Relaxed structures: ZrTiO4

In ZrTiO4, every Ti atom was replaced by Si, Ge or Hf. Each began in the structure of ZrTiO4, and the atoms and the lattice relaxed within its symmetry.

ZrSiO4 (P-4m2), unstable to distortion according to a learned potential, relaxed in PBEsol:
{"group": "P-4m2", "cell": {"a": 3.319, "c": 5.459}, "sites": [["O", "2g", 0, 0.5, 0.3135], ["O", "2g", 0, 0.5, 0.8643], ["Si", "1a", 0, 0, 0], ["Zr", "1c", 0.5, 0.5, 0.5]]}
